Tetragonal CrCuPd6 from first principles

CrCuPd6 was derived from CrPtPd6 (P4/mmm) by replacing Pt by Ir, then replacing Ir by Cu.

PBEsol: plane-wave DFT (our DFT code), gave the structure
HSE06: hybrid DFT (our DFT code), relaxed for itself
MACE-MPA-0: machine-learned potential, relaxed for itself

Computing times, on virtual CPUs of a shared Intel Xeon server
Method | k-points | One run
PBEsol (our DFT code) | 6×6×9 | 1.9 min on 1 CPU
r2SCAN (VASP) | 6×6×9 | not given
HSE06 (our DFT code) | 5×5×7 | 82 s on 8 CPUs
MACE-MPA-0 | n/a | under 1 s on 1 CPU
PBEsol+DMFT (w2dynamics) | 12×8×8 | not given
One run is the wall time to compute the 8-atom cell from scratch, at fixed geometry with those k-points, plus any analysis of its bands, orbitals and charges, which differs between methods. DMFT's k-points and times are for primitive cells, which can have fewer atoms, and one run covers its bands and all the iterations of its loop.

HSE06 tends to make a metal's bands too wide and its moments too large, so a GGA is often nearer to measurement. The density of states is a broadened average over interpolated bands, and can be 20% or more from the value at the Fermi level itself. Bulk CrCuPd6 was computed with parallel spins. At its relaxed geometry under PBEsol, the lower of two antiparallel starts ends about 50 meV per magnetic atom lower, so the moment, gap and stability given are not the ground state's.

data_CrCuPd6
_symmetry_space_group_name_H-M 'P4/mmm'
_symmetry_Int_Tables_number 123
_cell_length_a 5.417
_cell_length_b 5.417
_cell_length_c 3.806
_cell_angle_alpha 90
_cell_angle_beta 90
_cell_angle_gamma 90
loop_
_atom_site_label
_atom_site_fract_x
_atom_site_fract_y
_atom_site_fract_z
Cr1 0 0 0
Pd1 0 0.5 0
Pd2 0.2492 0.2492 0.5
Cu1 0.5 0.5 0

Property | Method and value
Formation energy (eV/atom) | PBEsol gives −0.050, HSE06 gives −0.172, MACE-MPA-0 gives −0.077
Spin moment per atom (μB) | PBEsol gives 0.31, HSE06 gives 0.27
Volume per atom (Å³) | PBEsol gives 13.96, HSE06 gives 14.62, MACE-MPA-0 gives 14.90
Bulk modulus (GPa) | PBEsol gives 192, MACE-MPA-0 gives 148
Density of states at E_F (states/eV per atom) | PBEsol gives 1.41, HSE06 gives 0.63
Shear modulus (GPa) | PBEsol gives 67, MACE-MPA-0 gives 59

It has no band gap in PBEsol, and the states at the Fermi level are mainly Pd d and Cr d. It has none in HSE06 either. Dynamical mean-field theory (PBEsol+DMFT in w2dynamics; U = 4.5 eV and J = 0.7 eV on Cr d; U = 5.1 eV and J = 0.7 eV on Pd d) describes the paramagnet at 600 K. Such results depend on U and J. The paramagnet is a metal whose carriers scatter strongly off the large moments of Cr, so no mass enhancement is given. It has unscreened d moments of up to 4.2 μB.

At 0 K, PBEsol finds no imaginary vibration at the zone centre.